Crystal record: RuRh2In2Ga (I4/mmm)

RuRh2In2Ga was derived from RuRh2Ga3 (P4/mmm) by replacing 66.7% of the Ga by In in an ordered pattern.

The geometry is from r2SCAN (our DFT code, 500 eV cutoff) under symmetry constraints. Values from the hybrid HSE06 (our DFT code), PBEsol (our DFT code) and the machine-learned potential PET-OMat-S follow a separate relaxation.

Computing times, on virtual CPUs of a shared AMD EPYC server
Method | k-points | One run
r2SCAN (our DFT code) | 7×7×7 | 91 s on 1 CPU
r2SCAN (VASP) | 7×7×7 | not given
PBEsol (our DFT code) | 7×7×7 | 43 s on 1 CPU
MS-PBEl (VASP) | 7×7×7 | not given
r2SCAN (our DFT code, second run) | 7×7×7 | 91 s on 4 CPUs
HISS (our DFT code) | 7×7×7 | 48 s on 12 CPUs
HSE06 (our DFT code) | 7×7×7 | 43 s on 16 CPUs
PET-OMat-S | n/a | under 1 s on 1 CPU
One run is the wall time to compute the 12-atom cell from scratch, at fixed geometry with those k-points, plus any analysis of its bands, orbitals and charges, which differs between methods.

HSE06 tends to make a metal's bands too wide and its moments too large, so a GGA is often nearer to measurement. The density of states is a broadened average over interpolated bands, and can be 20% or more from the value at the Fermi level itself.

Property | r2SCAN | HSE06 | PBEsol | PET-OMat-S
Formation energy (eV/atom) | −0.415 | −0.564 | −0.351 | −0.317
Volume per atom (Å³) | 15.48 | 15.38 | 15.28 | 15.99
Bulk modulus (GPa) | n/a | 188 | 189 | 158
Density of states within 0.4 eV of E_F (states/eV per atom) | 0.35 | 0.21 | 0.40 | n/a
Shear modulus (GPa) | n/a | 83 | 74 | 59
Debye temperature from elasticity (K) | n/a | 370 | 348 | 316

It has no band gap in r2SCAN, and the states at the Fermi level are mainly Rh d and Ru d. It has none in HISS or HSE06 either.

At 0 K, r2SCAN finds no imaginary vibration at the zone centre. Its r2SCAN energy of mixing from RuRh2Ga3 and RuRh2In3 in the P4/mmm structure is +41 meV/atom.

data_RuRh2In2Ga
_symmetry_space_group_name_H-M 'I4/mmm'
_symmetry_Int_Tables_number 139
_cell_length_a 4.447
_cell_length_b 4.447
_cell_length_c 18.784
_cell_angle_alpha 90
_cell_angle_beta 90
_cell_angle_gamma 90
loop_
_atom_site_label
_atom_site_fract_x
_atom_site_fract_y
_atom_site_fract_z
In1 0 0 0.5
In2 0 0 0
In3 0 0 0.3312
Ga1 0 0 0.1727
Ru1 0 0.5 0.25
Rh1 0 0.5 0.0866